Trigonal SrInB2O6 from first principles

The starting structure is a calculated one from the Alexandria database (agm002137157).

How was it computed?
Structure relaxed by PBEsol in the program Quantum ESPRESSO. Relaxed separately: the machine-learned potential MACE-MPA-0.

Computing times, on virtual CPUs of a shared AMD EPYC server
Method | k-points | One run
PBEsol (Quantum ESPRESSO) | 8×8×8 | 2.3 min on 8 CPUs
r2SCAN (VASP) | 8×8×8 | not given
r2SCAN-L (VASP) | 8×8×8 | not given
RPA@r2SCAN (VASP) | n/a | not given
MACE-MPA-0 | n/a | under 1 s on 1 CPU
One run is the wall time to compute the 10-atom cell from scratch, at fixed geometry with those k-points, plus any analysis of its bands, orbitals and charges, which differs between methods. The RPA's time for a cell covers about twenty starts of its program, on the primitive cell and several k-meshes, which count as one run.

The density of states is a broadened average over interpolated bands, and can be 20% or more from the value at the Fermi level itself.

Where are the atoms?
The crystal is trigonal (R-3). Its primitive cell in POSCAR format:
SrInB2O6
1.0
4.992 0 0
-2.496 -4.3232 0
0 2.8822 -5.7329
B O Sr In
2 6 1 1
Direct
0.238 0.476 0.714
0.762 0.524 0.286
0.4996 0.4519 0.7222
0.5004 0.5481 0.2778
0.2702 0.7698 0.7222
0.7298 0.2302 0.2778
0.9524 0.2226 0.7222
0.0476 0.7774 0.2778
0 0 0
0.5 0 0.5

What does the calculation predict?
Property | PBEsol | MACE-MPA-0
Formation energy (eV/atom) | −2.276 | −2.384
Volume per atom (Å³) | 12.37 | 13.05
Bulk modulus (GPa) | n/a | 88
Density of states at E_F (states/eV per atom) | 0.55 | n/a

It has no band gap in PBEsol, and the states at the Fermi level are mainly O p.

What is known of its stability?
At 0 K, MACE-MPA-0 finds a vibration that is very soft or unstable. The RPA's numerical error is about 5 meV per atom in a crystal with a clear gap and 15 in one without, or at times three times that, so it doesn't resolve smaller differences. In RPA@r2SCAN (VASP), at the PBEsol geometry and so with some strain energy, this crystal's formation energy from the elements is −2.401 eV/atom.